Relaxed structures: SiO2

In SiO2, every Si atom was replaced by Sn or Hf. Each began in the structure of SiO2, and the atoms and the lattice relaxed within its symmetry.

SnO2 (P42/mnm), relaxed in PBEsol (Quantum ESPRESSO):
{"group": "P4_2/mnm", "cell": {"a": 4.771, "c": 3.213}, "sites": [["O", "4f", 0.1937, 0.8063, 0.5], ["Sn", "2a", 0, 0, 0]]}

SnO2 (P42/mnm), relaxed in PBE (SIESTA):
{"group": "P4_2/mnm", "cell": {"a": 4.871, "c": 3.29}, "sites": [["O", "4f", 0.1925, 0.8075, 0.5], ["Sn", "2a", 0, 0, 0]]}

HfO2 (P42/mnm), relaxed in PBEsol (Quantum ESPRESSO):
{"group": "P4_2/mnm", "cell": {"a": 4.826, "c": 3.214}, "sites": [["Hf", "2a", 0, 0, 0], ["O", "4f", 0.1947, 0.8053, 0.5]]}
